Relaxed structures: CaMgSn

In CaMgSn, one Sn atom in 8 was replaced by Ge, As or Bi. All runs used one cell of 24 atoms, in which the atoms and the lattice relaxed.

CaMgSn (P4/nmm), relaxed in PBEsol:
{"group": "P4/nmm", "origin": 2, "cell": {"a": 4.573, "c": 7.689}, "sites": [["Ca", "2c", 0.25, 0.25, 0.3394], ["Mg", "2a", 0.25, 0.75, 0], ["Sn", "2c", 0.25, 0.25, 0.7577]]}

Ge substituting for Sn in CaMgSn (P4/nmm), 1 in 8, relaxed in r2SCAN:
{"group": "I4mm", "cell": {"a": 9.196, "c": 15.324}, "sites": [["Ca", "2a", 0, 0, 0.1753], ["Ca", "2a", 0, 0, 0.6712], ["Ca", "4b", 0, 0.5, 0.1686], ["Ca", "8c", 0.2469, 0.2469, 0.3306], ["Ge", "2a", 0, 0, 0.3858], ["Mg", "8d", 0, 0.2449, 0.4981], ["Mg", "8d", 0, 0.2491, 0.9998], ["Sn", "2a", 0, 0, 0.8796], ["Sn", "4b", 0, 0.5, 0.38], ["Sn", "8c", 0.2499, 0.2499, 0.6194]]}

Ge substituting for Sn in CaMgSn (P4/nmm), 1 in 8, relaxed in PBEsol:
{"group": "I4mm", "cell": {"a": 9.097, "c": 15.292}, "sites": [["Ca", "2a", 0, 0, 0.1751], ["Ca", "2a", 0, 0, 0.671], ["Ca", "4b", 0, 0.5, 0.1685], ["Ca", "8c", 0.246, 0.246, 0.3307], ["Ge", "2a", 0, 0, 0.3842], ["Mg", "8d", 0, 0.2452, 0.4981], ["Mg", "8d", 0, 0.2491, 0.9997], ["Sn", "2a", 0, 0, 0.8779], ["Sn", "4b", 0, 0.5, 0.3783], ["Sn", "8c", 0.2499, 0.2499, 0.621]]}

As substituting for Sn in CaMgSn (P4/nmm), 1 in 8, relaxed in r2SCAN:
{"group": "I4mm", "cell": {"a": 9.183, "c": 15.345}, "sites": [["As", "2a", 0, 0, 0.3852], ["Ca", "2a", 0, 0, 0.1736], ["Ca", "2a", 0, 0, 0.6723], ["Ca", "4b", 0, 0.5, 0.1691], ["Ca", "8c", 0.2496, 0.2496, 0.8299], ["Mg", "8d", 0, 0.2486, 0.4995], ["Mg", "8d", 0, 0.2492, 0.9998], ["Sn", "2a", 0, 0, 0.8797], ["Sn", "4b", 0, 0.5, 0.379], ["Sn", "8c", 0.2492, 0.2492, 0.619]]}

As substituting for Sn in CaMgSn (P4/nmm), 1 in 8, relaxed in PBEsol:
{"group": "I4mm", "cell": {"a": 9.096, "c": 15.278}, "sites": [["As", "2a", 0, 0, 0.3832], ["Ca", "2a", 0, 0, 0.1737], ["Ca", "2a", 0, 0, 0.6722], ["Ca", "4b", 0, 0.5, 0.169], ["Ca", "8c", 0.2495, 0.2495, 0.33], ["Mg", "8d", 0, 0.2485, 0.4996], ["Mg", "8d", 0, 0.249, 0.9997], ["Sn", "2a", 0, 0, 0.8781], ["Sn", "4b", 0, 0.5, 0.3778], ["Sn", "8c", 0.2492, 0.2492, 0.6205]]}

Bi substituting for Sn in CaMgSn (P4/nmm), 1 in 8, relaxed in r2SCAN:
{"group": "I4mm", "cell": {"a": 9.259, "c": 15.473}, "sites": [["Bi", "2a", 0, 0, 0.3765], ["Ca", "2a", 0, 0, 0.1648], ["Ca", "2a", 0, 0, 0.6706], ["Ca", "4b", 0, 0.5, 0.1709], ["Ca", "8c", 0.2449, 0.2449, 0.8296], ["Mg", "8d", 0, 0.2506, 0.0002], ["Mg", "8d", 0, 0.256, 0.5024], ["Sn", "2a", 0, 0, 0.8812], ["Sn", "4b", 0, 0.5, 0.3796], ["Sn", "8c", 0.2494, 0.2494, 0.6193]]}

Bi substituting for Sn in CaMgSn (P4/nmm), 1 in 8, relaxed in PBEsol:
{"group": "I4mm", "cell": {"a": 9.174, "c": 15.396}, "sites": [["Bi", "2a", 0, 0, 0.3746], ["Ca", "2a", 0, 0, 0.1645], ["Ca", "2a", 0, 0, 0.6705], ["Ca", "4b", 0, 0.5, 0.1708], ["Ca", "8c", 0.245, 0.245, 0.8297], ["Mg", "8d", 0, 0.2506, 0.0001], ["Mg", "8d", 0, 0.2553, 0.5024], ["Sn", "2a", 0, 0, 0.8799], ["Sn", "4b", 0, 0.5, 0.3784], ["Sn", "8c", 0.2495, 0.2495, 0.6208]]}
